Relaxed structures: RbSO2F

Biaxial strain was applied to RbSO2F in the (001) plane. Positive strain is tensile. The atoms and the rest of the lattice relaxed, so that the only stress is the imposed one.

RbSO2F (P21/m), -1% biaxial strain in the (001) plane, relaxed in PBEsol (VASP):
{"group": "P2_1/m", "cell": {"a": 4.678, "b": 5.869, "c": 7.14, "beta": 106.43}, "sites": [["F", "2e", 0.2019, 0.75, 0.1226], ["O", "4f", 0.3335, 0.0427, 0.7018], ["Rb", "2e", 0.1614, 0.25, 0.2892], ["S", "2e", 0.3994, 0.25, 0.8236]]}

RbSO2F (P21/m), +1% biaxial strain in the (001) plane, relaxed in PBEsol (VASP):
{"group": "P2_1/m", "cell": {"a": 4.773, "b": 5.988, "c": 7.09, "beta": 106.94}, "sites": [["F", "2e", 0.2073, 0.75, 0.1225], ["O", "4f", 0.3341, 0.0463, 0.7017], ["Rb", "2e", 0.1606, 0.25, 0.288], ["S", "2e", 0.4011, 0.25, 0.8242]]}

RbSO2F (P21/m), +2% biaxial strain in the (001) plane, relaxed in PBEsol (VASP):
{"group": "P2_1/m", "cell": {"a": 4.82, "b": 6.047, "c": 7.067, "beta": 107.2}, "sites": [["F", "2e", 0.21, 0.75, 0.122], ["O", "4f", 0.3345, 0.0481, 0.7018], ["Rb", "2e", 0.1606, 0.25, 0.2876], ["S", "2e", 0.4019, 0.25, 0.8247]]}

RbSO2F (P21/m), +2% biaxial strain in the (001) plane, other dimensions held, relaxed in PBEsol (VASP):
{"group": "P2_1/m", "cell": {"a": 4.822, "b": 6.047, "c": 7.126, "beta": 107.0}, "sites": [["F", "2e", 0.2112, 0.75, 0.1219], ["O", "4f", 0.3352, 0.0481, 0.7011], ["Rb", "2e", 0.1596, 0.25, 0.2878], ["S", "2e", 0.401, 0.25, 0.823]]}
